Relaxed structures from a DFT study of interstitial As in Si2CN4 (Aea2)

They can include metastable forms and reference structures, such as a clean host or a free molecule. Learned potentials proposed many of the starting structures, and made any amorphous part.

A periodic cell (AsC24N96Si48, charge +3), relaxed in r2SCAN:
169
Lattice="0 -13.9259 0 0 0 -14.5487 10.9346 -6.963 -7.2743" pbc="T T T"
N 10.763 -8.158 -21.562
C 10.905 -6.962 -21.58
N 10.247 -17.071 -21.09
Si 7.673 -17.974 -19.431
Si 10.422 -16.683 -19.432
Si 8.746 -9.779 -19.439
N 8.36 -8.062 -19.316
C 8.216 -6.888 -19.234
N 10.756 -15.067 -19.11
C 10.893 -13.868 -19.144
N 8.076 -5.687 -18.907
N 8.887 -17.029 -18.661
N 7.507 -10.658 -18.639
N 10.245 -10.059 -18.648
Si 8.786 -16.619 -17.01
Si 7.669 -11.064 -16.977
Si 4.875 -9.868 -16.987
Si 10.413 -9.757 -16.963
Si 5.957 -4.12 -17.033
N 5.19 -8.128 -16.758
C 5.567 -7.016 -16.789
N 6.123 -5.877 -16.757
C 10.887 -20.827 -16.734
N 10.833 -19.603 -16.711
C 8.083 -13.92 -16.7
N 8.019 -12.721 -16.735
N 10.752 -8.092 -16.69
As 8.148 -5.865 -16.703
N 8.125 -15.138 -16.608
N 7.628 -17.888 -16.301
N 10.253 -17.004 -16.23
N 6.16 -10.694 -16.217
N 3.392 -10.166 -16.222
N 8.883 -10.092 -16.205
N 4.777 -3.275 -16.211
Si 7.679 -18.035 -14.461
Si 4.919 -16.761 -14.534
Si 10.424 -16.703 -14.531
Si 0.511 -11.121 -14.549
Si 5.981 -11.118 -14.543
Si 8.75 -9.854 -14.507
Si 3.24 -9.802 -14.537
N 8.079 -5.798 -14.544
Si 2.193 -4.159 -14.545
N 5.35 -15.151 -14.35
C 5.478 -13.951 -14.373
N 5.623 -12.756 -14.363
C 10.916 -13.9 -14.29
N 2.888 -8.172 -14.296
C 2.724 -6.978 -14.315
N 2.584 -5.78 -14.287
N 10.743 -15.092 -14.225
N 0.095 -12.726 -14.242
N 8.367 -8.168 -14.165
C 8.22 -6.997 -14.229
N 6.155 -17.739 -13.81
N 8.895 -17.097 -13.792
N 2.03 -10.775 -13.798
N 7.502 -10.769 -13.793
N 4.766 -10.158 -13.801
N 10.264 -10.134 -13.789
N 0.684 -3.777 -13.801
N 3.421 -3.192 -13.797
Si 8.729 -16.734 -12.091
Si 2.184 -11.119 -12.119
Si 7.66 -11.121 -12.102
Si 4.92 -9.802 -12.119
Si 10.415 -9.794 -12.1
Si 5.99 -4.163 -12.103
Si 0.523 -4.108 -12.125
Si 3.26 -2.818 -12.12
N 2.89 -15.122 -11.871
C 2.7 -13.932 -11.87
C 8.183 -13.933 -11.874
N 5.296 -8.175 -11.867
C 5.46 -6.985 -11.904
C 10.927 -6.975 -11.885
N 5.644 -5.792 -11.909
N 8.323 -15.129 -11.849
N 2.495 -12.745 -11.802
N 8.039 -12.739 -11.849
N 10.791 -8.172 -11.836
N 0.076 -5.708 -11.827
N 7.519 -17.742 -11.387
N 10.247 -17.101 -11.381
N 6.141 -10.765 -11.376
N 0.667 -10.71 -11.381
N 3.405 -10.154 -11.378
N 8.884 -10.142 -11.382
N 2.039 -3.784 -11.375
N 4.779 -3.185 -11.381
Si 7.672 -18.094 -9.699
Si 4.942 -16.75 -9.699
Si 10.405 -16.752 -9.701
Si 5.984 -11.123 -9.698
Si 0.519 -11.047 -9.712
Si 3.253 -9.788 -9.703
Si 8.727 -9.791 -9.701
Si 2.203 -4.155 -9.704
C 5.461 -13.937 -9.453
C 2.688 -6.981 -9.458
C 8.207 -6.977 -9.453
N 5.315 -15.133 -9.427
N 10.797 -15.141 -9.415
N 5.605 -12.741 -9.418
N 2.84 -8.177 -9.424
N 8.36 -8.171 -9.419
N 2.523 -5.786 -9.431
N 8.055 -5.781 -9.424
N 6.152 -17.74 -8.957
N 8.881 -17.101 -8.967
N 2.032 -10.782 -8.962
N 7.505 -10.76 -8.96
N 10.248 -10.155 -8.964
N 4.768 -10.142 -8.955
N 3.425 -3.195 -8.959
N 0.691 -3.746 -8.947
Si 8.735 -16.724 -7.303
Si 2.192 -11.128 -7.28
Si 7.66 -11.117 -7.29
Si 4.921 -9.784 -7.283
Si 10.407 -9.781 -7.298
Si 5.995 -4.164 -7.284
Si 0.551 -4.134 -7.272
Si 3.269 -2.826 -7.289
N 2.883 -15.137 -7.005
N 8.318 -15.124 -6.998
C 2.715 -13.944 -7.038
C 8.179 -13.926 -7.031
N 2.532 -12.753 -7.011
N 8.034 -12.732 -6.989
N 5.284 -8.16 -6.995
C 5.462 -6.969 -7.013
N 0.139 -5.746 -7.023
N 5.654 -5.778 -6.943
N 7.531 -17.73 -6.544
N 0.673 -10.751 -6.538
N 6.152 -10.741 -6.531
N 3.407 -10.155 -6.534
N 8.887 -10.143 -6.542
N 2.063 -3.802 -6.526
N 4.79 -3.173 -6.538
Si 4.91 -16.699 -4.88
Si 0.517 -11.12 -4.858
Si 6.004 -11.093 -4.864
Si 3.237 -9.795 -4.863
Si 2.212 -4.164 -4.851
N 5.325 -15.1 -4.58
C 5.503 -13.906 -4.598
N 0.109 -12.738 -4.615
N 2.882 -8.173 -4.568
C 2.744 -6.975 -4.602
N 2.634 -5.774 -4.557
N 5.698 -12.718 -4.54
N 6.148 -17.686 -4.12
N 2.034 -10.775 -4.108
N 4.764 -10.152 -4.108
N 0.696 -3.814 -4.102
N 3.425 -3.171 -4.103
Si 2.171 -11.142 -2.433
Si 0.53 -4.17 -2.426
Si 3.246 -2.826 -2.431
C 2.772 -13.944 -2.167
N 2.573 -12.758 -2.165
C 0.015 -6.983 -2.173
N 2.992 -15.13 -2.103
N 0.174 -5.789 -2.142
N 0.668 -10.784 -1.68
N 2.048 -3.796 -1.676

A periodic cell (AsC12N48Si24, charge -2, atomic moments summing to 0.6 μB), relaxed in r2SCAN:
85
Lattice="10.9346 0 0 5.4673 -6.963 -7.2743 5.4673 6.963 -7.2743" pbc="T T T"
C 16.375 0.004 -14.336
C 10.906 0.057 -14.306
N 13.862 -1.156 -11.94
C 13.705 0.042 -11.935
C 19.109 -0.004 -11.872
N 13.586 1.239 -11.899
N 18.889 1.182 -11.86
N 19.292 -1.193 -11.844
N 11.23 1.09 -9.898
Si 7.691 -4.149 -9.672
Si 13.139 -4.112 -9.685
Si 15.882 -2.787 -9.679
Si 10.424 -2.748 -9.693
Si 11.475 2.712 -9.74
Si 16.922 2.847 -9.698
Si 8.744 4.096 -9.675
Si 14.184 4.156 -9.684
N 10.826 -1.178 -9.639
C 16.359 0.035 -9.478
N 16.448 1.235 -9.531
N 16.235 -1.162 -9.398
C 10.815 0.048 -9.225
N 11.628 -3.785 -8.936
N 17.096 -3.767 -8.94
N 8.917 -3.217 -8.937
N 14.366 -3.154 -8.932
N 7.499 3.161 -8.943
N 12.984 3.171 -8.935
N 10.258 3.712 -8.945
N 15.715 3.828 -8.937
Si 6.014 -4.096 -7.254
Si 11.446 -4.12 -7.263
Si 14.195 -2.794 -7.259
Si 8.702 -2.725 -7.285
As 10.404 0.4 -7.335
Si 7.655 2.707 -7.259
Si 13.158 2.843 -7.259
Si 10.407 4.107 -7.281
Si 15.885 4.184 -7.257
C 8.461 0.041 -7.166
N 8.083 -1.207 -7.074
N 10.759 5.769 -7.086
N 11.054 -5.759 -6.988
N 5.572 -5.71 -6.98
N 13.788 -1.171 -7.002
C 13.697 0.031 -7.015
N 7.668 1.073 -7.04
N 13.618 1.236 -6.961
N 5.29 5.825 -7.039
N 7.543 -3.808 -6.539
N 12.984 -3.783 -6.517
N 10.251 -3.118 -6.51
N 15.717 -3.126 -6.517
N 6.168 3.25 -6.501
N 11.661 3.22 -6.473
N 8.905 3.731 -6.519
N 14.362 3.832 -6.518
Si 7.685 -4.105 -4.862
Si 8.741 4.167 -4.863
Si 13.131 -4.139 -4.838
Si 4.942 -2.778 -4.835
Si 10.406 -2.763 -4.837
Si 6.018 2.844 -4.842
Si 11.479 2.846 -4.801
Si 14.22 4.144 -4.827
N 5.136 -1.125 -4.568
C 5.456 0.038 -4.594
C 10.94 0.047 -4.478
N 5.739 1.205 -4.529
N 10.778 -1.15 -4.442
N 11.105 1.243 -4.372
N 6.204 -3.672 -4.102
N 11.627 -3.736 -4.096
N 3.437 -3.209 -4.086
N 8.902 -3.146 -4.087
N 7.529 3.224 -4.081
N 12.998 3.184 -4.075
N 4.768 3.736 -4.088
N 10.259 3.84 -4.087
C 2.735 -0.031 -2.178
C 8.2 0.021 -2.185
N 2.523 1.156 -2.162
N 8.086 1.222 -2.163
N 2.938 -1.221 -2.138
N 8.314 -1.18 -2.141

A periodic cell (AsC12N48Si24, charge -2, atomic moments summing to 0.6 μB), relaxed in r2SCAN:
85
Lattice="10.9346 0 0 5.4673 -6.963 -7.2743 5.4673 6.963 -7.2743" pbc="T T T"
C 11.177 -0.029 -14.321
C 16.46 -0.043 -14.301
C 13.589 -0.057 -12.212
C 19.123 -0.032 -11.872
N 19.237 -1.231 -11.834
N 13.467 1.13 -11.756
N 18.978 1.164 -11.819
N 13.895 -1.186 -11.678
Si 7.686 -4.163 -9.671
Si 13.148 -4.161 -9.701
Si 10.417 -2.815 -9.69
Si 15.884 -2.808 -9.688
Si 11.467 2.819 -9.707
Si 16.943 2.853 -9.677
Si 14.189 4.118 -9.724
Si 8.756 4.226 -9.724
C 10.949 0.002 -9.463
N 10.845 -1.199 -9.424
N 16.234 -1.168 -9.412
C 16.417 0.023 -9.439
N 11.035 1.204 -9.425
N 16.617 1.214 -9.393
N 15.704 3.811 -8.954
N 11.629 -3.804 -8.944
N 17.107 -3.754 -8.943
N 14.366 -3.197 -8.944
N 8.897 -3.133 -8.945
N 12.981 3.158 -8.94
N 7.525 3.258 -8.946
N 10.261 3.797 -8.944
Si 5.976 -4.205 -7.275
Si 11.48 -4.174 -7.27
Si 14.215 -2.856 -7.265
Si 8.729 -2.818 -7.26
Si 13.153 2.783 -7.269
Si 7.663 2.872 -7.273
Si 10.432 4.106 -7.261
Si 15.837 4.274 -7.271
C 13.643 -0.05 -7.055
N 13.512 1.147 -7.061
N 7.945 1.204 -7.059
N 15.831 5.916 -7.07
N 11.112 -5.807 -7.016
N 5.388 -5.73 -7.049
N 8.419 -1.165 -6.979
N 13.759 -1.247 -6.99
C 8.183 0.02 -7.046
N 10.877 5.72 -6.976
As 7.67 6.582 -7.019
N 7.518 -3.797 -6.53
N 12.997 -3.834 -6.519
N 10.26 -3.202 -6.527
N 15.744 -3.126 -6.538
N 11.632 3.114 -6.514
N 6.166 3.286 -6.524
N 8.929 3.749 -6.496
N 14.363 3.721 -6.505
Si 7.677 -4.245 -4.857
Si 4.966 -2.812 -4.864
Si 6.007 2.854 -4.867
Si 13.169 -4.171 -4.836
Si 10.406 -2.86 -4.846
Si 11.474 2.791 -4.824
Si 14.194 4.118 -4.846
Si 8.743 4.191 -4.816
C 5.479 0.018 -4.665
N 5.603 1.22 -4.673
N 5.369 -1.181 -4.619
N 10.752 -1.224 -4.592
C 10.926 -0.031 -4.602
N 11.08 1.164 -4.565
N 6.173 -3.778 -4.099
N 11.647 -3.797 -4.092
N 3.46 -3.209 -4.108
N 8.9 -3.24 -4.112
N 7.526 3.159 -4.1
N 12.987 3.151 -4.089
N 4.786 3.799 -4.091
N 10.265 3.772 -4.085
N 3.025 -1.092 -2.492
N 8.256 -1.226 -2.3
C 8.159 -0.027 -2.246
N 2.634 1.222 -2.162
N 8.029 1.17 -2.168
C 2.73 -0.004 -1.918

A periodic cell (AsC12N48Si24, atomic moments summing to 0.6 μB), relaxed in r2SCAN:
85
Lattice="10.9346 0 0 5.4673 -6.963 -7.2743 5.4673 6.963 -7.2743" pbc="T T T"
C 10.856 0.011 -14.338
N 13.02 1.05 -11.962
N 19.235 -1.231 -11.856
C 19.17 -0.028 -11.895
C 14 0.271 -11.874
N 19.069 1.176 -11.87
N 14.317 -1.029 -11.833
As 15.92 0.058 -11.762
Si 7.671 -4.157 -9.693
Si 13.132 -4.114 -9.739
Si 10.383 -2.792 -9.717
Si 15.874 -2.837 -9.669
Si 11.434 2.84 -9.719
Si 16.918 2.759 -9.655
Si 8.695 4.141 -9.7
Si 14.178 4.117 -9.728
N 10.744 -1.168 -9.478
C 10.912 0.025 -9.503
C 16.347 -0.026 -9.518
N 11.074 1.216 -9.458
N 16.207 -1.23 -9.223
N 16.627 1.148 -9.195
N 17.09 -3.811 -8.951
N 11.626 -3.74 -8.984
N 8.874 -3.157 -8.956
N 12.946 3.19 -8.953
N 10.204 3.763 -8.963
N 15.693 3.774 -8.961
N 14.353 -3.212 -8.942
N 7.499 3.166 -8.938
N 11.097 -5.804 -7.28
Si 11.455 -4.151 -7.33
Si 5.959 -4.143 -7.279
Si 8.71 -2.826 -7.27
Si 14.162 -2.838 -7.277
Si 7.679 2.83 -7.26
Si 13.12 2.793 -7.289
Si 10.417 4.113 -7.304
Si 15.847 4.146 -7.285
C 11.011 6.921 -7.289
N 10.929 5.721 -7.185
N 5.506 -5.754 -7.071
C 13.615 -0.033 -7.069
N 13.521 1.169 -7.063
N 8.391 -1.184 -6.981
N 13.697 -1.235 -7.015
C 8.243 0.015 -7.004
N 8.113 1.218 -6.96
N 16.186 5.775 -7.01
N 7.478 -3.795 -6.538
N 12.955 -3.839 -6.532
N 10.228 -3.241 -6.531
N 15.684 -3.152 -6.528
N 11.596 3.114 -6.523
N 6.15 3.193 -6.54
N 14.332 3.767 -6.537
N 8.89 3.854 -6.53
Si 7.582 -4.203 -4.864
Si 13.142 -4.177 -4.851
Si 4.893 -2.762 -4.859
Si 6.004 2.875 -4.863
Si 14.169 4.109 -4.861
Si 10.386 -2.923 -4.846
Si 11.455 2.74 -4.842
Si 8.786 4.208 -4.849
N 10.757 -1.293 -4.556
N 5.178 -1.112 -4.623
C 10.929 -0.097 -4.604
C 5.464 0.06 -4.622
N 11.102 1.099 -4.593
N 5.751 1.231 -4.559
N 11.603 -3.913 -4.09
N 6.116 -3.7 -4.097
N 8.877 -3.318 -4.105
N 3.376 -3.148 -4.109
N 12.975 3.116 -4.108
N 7.496 3.339 -4.113
N 10.261 3.736 -4.079
N 4.753 3.792 -4.113
N 8.358 -1.194 -2.295
C 8.185 0.001 -2.339
N 8.009 1.196 -2.345
C 2.731 -0.005 -2.164
N 2.86 -1.202 -2.131
N 2.608 1.194 -2.127

A periodic cell (AsC12N48Si24, charge +2, atomic moments summing to 0.6 μB), relaxed in r2SCAN:
85
Lattice="10.9346 0 0 5.4673 -6.963 -7.2743 5.4673 6.963 -7.2743" pbc="T T T"
C 16.502 -0.044 -14.298
C 10.927 0.069 -14.32
N 13.873 -1.181 -11.938
C 13.689 0.01 -11.941
C 19.16 0.011 -11.868
N 13.5 1.2 -11.879
N 19.084 1.214 -11.85
N 19.243 -1.193 -11.81
Si 7.701 -4.105 -9.701
Si 13.149 -4.118 -9.727
Si 10.42 -2.812 -9.748
Si 15.886 -2.782 -9.718
N 10.85 -1.113 -9.667
Si 16.934 2.831 -9.701
Si 11.495 2.907 -9.736
Si 8.724 4.193 -9.723
Si 14.22 4.193 -9.735
N 16.253 -1.161 -9.493
C 16.389 0.036 -9.473
C 10.997 0.056 -9.545
N 16.518 1.232 -9.388
N 11.107 1.258 -9.204
N 17.11 -3.753 -8.982
N 11.636 -3.732 -8.965
N 14.37 -3.152 -8.98
N 8.91 -3.09 -8.974
N 7.528 3.192 -8.972
N 13.007 3.205 -8.98
N 10.263 3.84 -8.98
N 15.729 3.849 -8.974
Si 11.487 -4.154 -7.298
Si 6.02 -4.095 -7.3
Si 8.761 -2.783 -7.28
Si 14.215 -2.833 -7.297
Si 7.621 2.845 -7.297
Si 13.262 2.811 -7.34
Si 10.393 4.191 -7.315
Si 15.87 4.232 -7.299
N 11.108 -5.809 -7.087
C 13.775 -0.001 -7.079
As 10.786 1.12 -7.072
N 13.658 1.208 -7.07
N 5.677 -5.712 -7.018
N 13.828 -1.196 -7.024
N 8.482 -1.131 -6.994
C 8.078 0.007 -7.028
N 7.775 1.176 -6.998
N 16.174 5.849 -7.006
N 10.973 5.705 -6.902
N 15.734 -3.134 -6.552
N 11.576 2.943 -6.628
N 8.912 3.754 -6.555
N 13.002 -3.811 -6.546
N 7.533 -3.735 -6.546
N 10.277 -3.173 -6.535
N 6.14 3.265 -6.542
N 14.336 3.855 -6.549
Si 7.683 -4.138 -4.88
Si 13.177 -4.143 -4.861
Si 10.425 -2.885 -4.851
Si 4.95 -2.78 -4.876
Si 5.992 2.842 -4.885
Si 8.73 4.151 -4.88
Si 14.196 4.177 -4.866
N 11.008 1.161 -4.779
Si 11.475 2.813 -4.802
N 5.393 -1.18 -4.582
C 5.495 0.022 -4.639
N 5.6 1.223 -4.637
N 10.814 -1.23 -4.483
C 10.931 -0.05 -4.549
N 6.151 -3.804 -4.133
N 11.646 -3.826 -4.114
N 8.9 -3.169 -4.124
N 3.427 -3.115 -4.124
N 7.513 3.192 -4.129
N 12.992 3.157 -4.132
N 4.774 3.808 -4.13
N 10.259 3.787 -4.131
N 8.332 -1.166 -2.21
C 2.78 0.047 -2.172
C 8.177 0.029 -2.219
N 2.64 1.245 -2.167
N 8.02 1.222 -2.171
N 2.915 -1.151 -2.116

A periodic cell (AsC12N48Si24, atomic moments summing to 0.5 μB), relaxed in r2SCAN:
85
Lattice="10.9346 0 0 5.4673 -6.963 -7.2743 5.4673 6.963 -7.2743" pbc="T T T"
C 10.913 0.043 -14.336
C 16.39 -0.185 -14.101
As 16.231 0.414 -12.294
C 13.443 -0.036 -11.87
C 19.257 0.059 -11.854
N 13.221 1.144 -11.935
N 19.369 -1.141 -11.819
N 19.145 1.264 -11.828
N 13.665 -1.219 -11.742
Si 13.139 -4.183 -9.69
Si 7.651 -4.119 -9.695
Si 10.415 -2.851 -9.672
Si 15.837 -2.775 -9.682
Si 11.45 2.78 -9.712
Si 16.932 2.853 -9.657
Si 14.175 4.121 -9.706
Si 8.733 4.168 -9.702
C 11.008 -0.064 -9.452
N 11.172 1.126 -9.504
N 16.177 -1.139 -9.394
N 10.864 -1.259 -9.341
C 16.389 0.046 -9.337
N 16.592 1.235 -9.26
N 17.071 -3.732 -8.954
N 10.187 3.646 -8.962
N 11.599 -3.889 -8.941
N 8.881 -3.164 -8.942
N 14.321 -3.158 -8.945
N 7.502 3.237 -8.936
N 12.96 3.168 -8.943
N 15.694 3.813 -8.942
N 10.881 5.828 -7.651
Si 10.42 4.212 -7.353
Si 11.469 -4.187 -7.252
Si 5.975 -4.1 -7.282
Si 8.735 -2.787 -7.268
Si 14.175 -2.785 -7.27
Si 7.694 2.879 -7.264
Si 13.119 2.857 -7.255
Si 15.867 4.181 -7.267
N 5.585 -5.723 -7.042
N 13.785 -1.162 -7.006
N 8.408 -1.145 -7.009
C 13.623 0.033 -7.013
C 8.255 0.054 -7.031
N 13.457 1.227 -6.958
N 8.108 1.253 -6.997
N 5.303 5.809 -7.023
N 11.161 -5.826 -6.796
N 12.974 -3.768 -6.511
N 7.494 -3.741 -6.531
N 10.244 -3.203 -6.517
N 15.698 -3.132 -6.527
N 6.166 3.222 -6.517
N 11.612 3.263 -6.514
N 14.354 3.82 -6.512
N 8.9 3.889 -6.526
Si 7.616 -4.144 -4.865
Si 11.444 2.862 -4.852
Si 13.165 -4.104 -4.835
Si 4.929 -2.774 -4.849
Si 10.397 -2.821 -4.841
Si 5.997 2.835 -4.848
Si 8.704 4.165 -4.836
Si 14.208 4.177 -4.832
N 5.356 -1.168 -4.607
N 10.721 -1.173 -4.593
C 5.464 0.029 -4.629
C 10.892 0.024 -4.628
N 5.572 1.228 -4.598
N 11.056 1.222 -4.613
N 6.129 -3.752 -4.097
N 11.636 -3.772 -4.072
N 8.891 -3.262 -4.098
N 3.403 -3.088 -4.113
N 7.524 3.133 -4.099
N 12.965 3.224 -4.096
N 4.785 3.801 -4.083
N 10.236 3.852 -4.092
N 8.328 -1.213 -2.256
N 2.928 -1.163 -2.156
C 2.734 0.025 -2.185
C 8.208 -0.018 -2.21
N 2.528 1.215 -2.157
N 8.112 1.182 -2.116

A periodic cell (AsC12N48Si24, charge +3), relaxed in HSE06:
85
Lattice="10.9346 0 0 5.4673 -6.963 -7.2743 5.4673 6.963 -7.2743" pbc="T T T"
C 10.978 0.025 -14.298
C 16.379 0.048 -14.327
C 13.577 -0.003 -11.863
C 19.143 -0.033 -11.872
N 18.901 1.139 -11.899
N 13.526 1.189 -11.91
N 13.608 -1.216 -11.767
N 19.387 -1.208 -11.791
Si 7.674 -4.174 -9.718
Si 10.41 -2.823 -9.713
Si 15.909 -2.768 -9.691
Si 11.473 2.799 -9.697
Si 16.945 2.822 -9.703
Si 8.75 4.134 -9.715
Si 14.22 4.085 -9.673
Si 13.167 -4.121 -9.615
N 10.797 -1.206 -9.523
C 10.935 -0.013 -9.526
N 11.066 1.178 -9.481
N 16.245 -1.16 -9.37
C 16.394 0.028 -9.428
N 16.543 1.217 -9.413
N 11.644 -3.78 -8.966
N 17.106 -3.775 -8.966
N 8.906 -3.202 -8.971
N 7.546 3.142 -8.957
N 10.272 3.802 -8.966
N 15.746 3.82 -8.952
N 14.382 -3.169 -8.948
N 12.998 3.135 -8.948
Si 6.018 -4.129 -7.291
Si 11.458 -4.114 -7.268
Si 8.753 -2.819 -7.319
Si 14.199 -2.794 -7.261
Si 13.149 2.807 -7.26
Si 7.692 2.897 -7.29
Si 10.443 4.197 -7.303
Si 15.874 4.198 -7.282
N 8.377 -1.094 -7.225
N 11.03 -5.722 -7.052
C 8.234 0.066 -7.098
N 5.678 -5.752 -7.006
N 13.809 -1.184 -7.005
C 13.659 0.005 -7.002
N 5.339 5.8 -6.991
N 10.793 5.818 -7.012
N 13.511 1.193 -6.927
N 8.092 1.26 -6.746
N 12.988 -3.796 -6.541
N 7.523 -3.704 -6.523
N 15.724 -3.17 -6.536
N 10.258 -3.095 -6.531
N 6.165 3.197 -6.539
N 11.631 3.208 -6.538
N 14.373 3.797 -6.535
N 8.91 3.854 -6.542
Si 13.126 -4.187 -4.865
Si 7.697 -4.121 -4.86
Si 4.913 -2.913 -4.862
Si 5.974 2.824 -4.905
Si 11.46 2.867 -4.868
Si 14.195 4.138 -4.861
Si 8.801 4.268 -4.888
Si 10.432 -2.783 -4.841
C 5.585 -0.067 -4.655
N 5.208 -1.168 -4.621
N 10.806 -1.125 -4.588
C 10.906 0.061 -4.624
N 6.138 1.071 -4.634
As 8.141 1.091 -4.585
N 10.835 1.28 -4.606
N 7.649 2.987 -4.182
N 6.189 -3.75 -4.097
N 11.633 -3.761 -4.102
N 3.427 -3.234 -4.108
N 8.9 -3.124 -4.095
N 12.984 3.146 -4.123
N 4.785 3.679 -4.1
N 10.274 3.888 -4.111
N 8.079 1.158 -2.39
N 2.882 -1.212 -2.209
C 2.723 -0.024 -2.219
N 2.567 1.165 -2.193
C 8.214 -0.04 -2.104
N 8.346 -1.206 -2.044

A periodic cell (AsC12N48Si24, charge +2, net moment 1 μB), relaxed in HSE06:
85
Lattice="10.9346 0 0 5.4673 -6.963 -7.2743 5.4673 6.963 -7.2743" pbc="T T T"
C 10.962 0.027 -14.263
C 16.386 0.014 -14.33
N 13.873 -1.069 -11.896
C 19.145 -0.041 -11.859
C 13.725 0.123 -11.899
N 18.951 1.143 -11.868
N 13.582 1.311 -11.854
N 19.344 -1.223 -11.797
Si 7.653 -4.198 -9.711
Si 13.145 -4.063 -9.679
Si 10.401 -2.854 -9.713
Si 15.89 -2.804 -9.682
Si 11.474 2.804 -9.701
Si 16.913 2.8 -9.683
Si 8.729 4.112 -9.691
Si 14.211 4.164 -9.653
N 10.771 -1.218 -9.552
C 10.953 -0.03 -9.56
N 11.13 1.157 -9.527
N 16.257 -1.185 -9.406
C 16.378 0.007 -9.418
N 16.505 1.199 -9.36
N 8.906 -3.264 -8.968
N 11.633 -3.791 -8.936
N 17.094 -3.793 -8.941
N 14.376 -3.178 -8.917
N 7.518 3.126 -8.95
N 12.986 3.185 -8.948
N 10.241 3.746 -8.946
N 15.733 3.826 -8.938
N 8.388 -1.147 -7.356
Si 6.004 -4.124 -7.259
Si 11.456 -4.141 -7.255
Si 8.752 -2.848 -7.328
Si 13.136 2.816 -7.268
Si 7.674 2.868 -7.279
Si 10.415 4.16 -7.287
Si 15.862 4.19 -7.262
Si 14.184 -2.805 -7.246
C 8.212 0.008 -7.217
N 10.794 5.786 -7.062
N 5.682 -5.752 -6.958
N 11.047 -5.756 -7.014
N 13.801 -1.188 -6.991
C 13.648 0.002 -7.022
N 13.498 1.191 -6.99
N 5.306 5.804 -6.969
N 8.05 1.191 -6.866
N 12.975 -3.802 -6.512
N 7.505 -3.676 -6.507
N 15.711 -3.156 -6.512
N 10.243 -3.135 -6.518
N 6.158 3.199 -6.529
N 11.617 3.188 -6.527
N 8.89 3.817 -6.517
N 14.353 3.791 -6.525
Si 11.438 2.837 -4.857
Si 6.025 2.892 -4.864
Si 8.76 4.274 -4.857
Si 13.12 -4.194 -4.84
Si 7.697 -4.04 -4.836
Si 4.895 -2.849 -4.843
Si 10.442 -2.795 -4.833
Si 14.172 4.115 -4.847
C 5.611 -0.015 -4.659
As 8.183 0.866 -4.74
N 6.194 1.107 -4.659
N 10.974 -1.192 -4.608
N 5.181 -1.103 -4.62
C 11.014 0.003 -4.636
N 10.953 1.212 -4.62
N 11.605 -3.823 -4.089
N 6.177 -3.687 -4.084
N 3.407 -3.209 -4.094
N 8.893 -3.028 -4.081
N 12.955 3.14 -4.108
N 7.502 3.333 -4.079
N 4.737 3.65 -4.093
N 10.239 3.822 -4.091
N 8.078 1.198 -2.485
C 2.705 -0.051 -2.193
C 8.22 0.019 -2.155
N 2.519 1.132 -2.201
N 2.893 -1.234 -2.145
N 8.366 -1.144 -1.986

A periodic cell (AsC12N48Si24, charge +1), relaxed in HSE06:
85
Lattice="10.9346 0 0 5.4673 -6.963 -7.2743 5.4673 6.963 -7.2743" pbc="T T T"
C 16.391 0.007 -14.279
C 13.673 -0.044 -11.864
N 13.834 -1.23 -11.84
C 19.13 0.006 -11.808
N 13.517 1.146 -11.846
N 18.969 1.195 -11.815
N 19.279 -1.184 -11.746
Si 7.64 -4.099 -9.675
Si 10.432 -2.851 -9.654
Si 15.869 -2.715 -9.682
Si 8.793 4.113 -9.661
Si 14.197 4.152 -9.662
Si 13.173 -4.143 -9.643
Si 11.504 2.77 -9.642
Si 16.931 2.917 -9.645
N 16.141 -1.062 -9.505
C 16.343 0.118 -9.453
C 10.919 -0.034 -9.388
N 11.118 1.149 -9.372
N 16.54 1.297 -9.357
N 10.711 -1.215 -9.349
N 11.662 -3.788 -8.901
N 17.141 -3.581 -8.879
N 8.944 -3.339 -8.898
N 14.393 -3.167 -8.898
N 13.027 3.139 -8.913
N 7.519 3.271 -8.892
N 10.284 3.762 -8.91
N 15.742 3.938 -8.896
N 16.466 -5.741 -7.387
C 16.425 6.855 -7.384
Si 11.501 -4.153 -7.227
Si 6 -4.046 -7.228
Si 8.746 -2.868 -7.242
Si 14.205 -2.782 -7.223
Si 7.683 2.795 -7.237
Si 13.194 2.85 -7.229
Si 10.421 4.149 -7.238
Si 15.922 4.22 -7.187
N 8.354 -1.234 -7.077
C 8.181 -0.045 -7.097
N 8.004 1.141 -7.081
N 11.174 -5.785 -6.96
N 13.844 -1.153 -6.982
C 13.703 0.039 -6.98
N 10.659 5.802 -7.012
N 13.56 1.228 -6.923
N 5.362 5.83 -6.696
N 7.52 -3.823 -6.473
N 12.999 -3.756 -6.47
N 10.251 -3.218 -6.488
N 15.718 -3.145 -6.453
N 6.18 3.176 -6.483
N 11.69 3.272 -6.495
N 8.929 3.715 -6.478
N 14.394 3.838 -6.478
Si 11.493 2.845 -4.853
Si 7.693 -4.186 -4.794
Si 13.152 -4.136 -4.798
Si 4.976 -2.819 -4.776
Si 10.405 -2.82 -4.827
C 10.921 0.011 -4.785
N 11.134 1.19 -4.815
Si 6.017 2.806 -4.81
Si 8.744 4.107 -4.814
Si 14.231 4.176 -4.8
N 10.709 -1.16 -4.633
N 5.358 -1.203 -4.486
C 5.493 -0.011 -4.548
N 5.624 1.18 -4.548
N 3.449 -3.177 -4.05
N 8.912 -3.207 -4.053
N 13.009 3.161 -4.072
N 4.804 3.776 -4.053
N 10.268 3.763 -4.056
N 6.178 -3.824 -4.046
N 11.65 -3.719 -4.048
N 7.537 3.138 -4.05
N 8.183 -1.208 -2.211
N 3.049 -1.122 -2.173
C 2.618 -0.032 -2.174
C 8.096 -0.015 -2.16
N 2.017 1.072 -2.131
N 8.08 1.189 -2.051
As 10.947 0.696 -1.925
